Trigonal K2CdGeCl6 from first principles

This crystal was built from K2BeGeCl6 (R3) by replacing Be by Cd.

HSE06: hybrid DFT (our DFT code), gave the structure
r2SCAN: meta-GGA DFT (our DFT code), relaxed for itself
r2SCAN+SOC: meta-GGA DFT (our DFT code), relaxed for itself

Computing times, on virtual CPUs of a shared AMD EPYC server
Method | k-points | One run
HSE06 (our DFT code) | 5×5×5 | 70 s on 4 CPUs
r2SCAN (our DFT code) | 5×5×5 | 86 s on 1 CPU
r2SCAN+SOC (our DFT code) | 5×5×5 | 90 s on 2 CPUs
MS-B86bl (VASP) | 5×5×5 | not given
DD-r2SCANH (our DFT code) | 3×3×3 | 94 s on 2 CPUs
One run is the wall time to compute the 10-atom cell from scratch, at fixed geometry with those k-points, plus any analysis of its bands, orbitals and charges, which differs between methods. One run of DD-r2SCANH (our DFT code) leaves out the run for its permittivity.

An atom moved by 1.0 Å as the cell relaxed, so its bonds may not be those that it was built with. The cell's proportions changed by 25% as it relaxed. A machine-learned potential finds that this structure, once disturbed, distorts and gains at least 6 meV per atom.

Trigonal, R3 (No. 146, hexagonal axes), with a = 7.354 Å, c = 17.930 Å
Cd 3a (0, 0, 0.7052)
Cl 9b (0.2421, 0.3380, 0.2835), 9b (0.3311, 0.0904, 0.1163)
K 3a (0, 0, 0.9712), 3a (0, 0, 0.4700)
Ge 3a (0, 0, 0.2054)

Band gap (eV): HSE06 gives 3.13, r2SCAN gives 2.57, r2SCAN+SOC gives 2.56
Formation energy (eV/atom): HSE06 gives −1.449, r2SCAN gives −1.575, r2SCAN+SOC gives −1.573
Volume per atom (Å³): HSE06 gives 27.99, r2SCAN gives 27.49, r2SCAN+SOC gives 27.47
Harmonic-mean electron mass (m_e): r2SCAN gives 0.417, r2SCAN+SOC gives 0.417
Harmonic-mean hole mass (m_e): r2SCAN gives 0.80, r2SCAN+SOC gives 0.80

In HSE06 the gap is indirect. The hybrid DD-r2SCANH in our DFT code disagrees on the band gap, giving 4.30 eV.

At 0 K, HSE06 finds no imaginary vibration at the zone centre, though the machine-learned potential PET-OMat-S finds it unstable, with imaginary vibration in a supercell of 80 atoms (down to 45i cm⁻¹).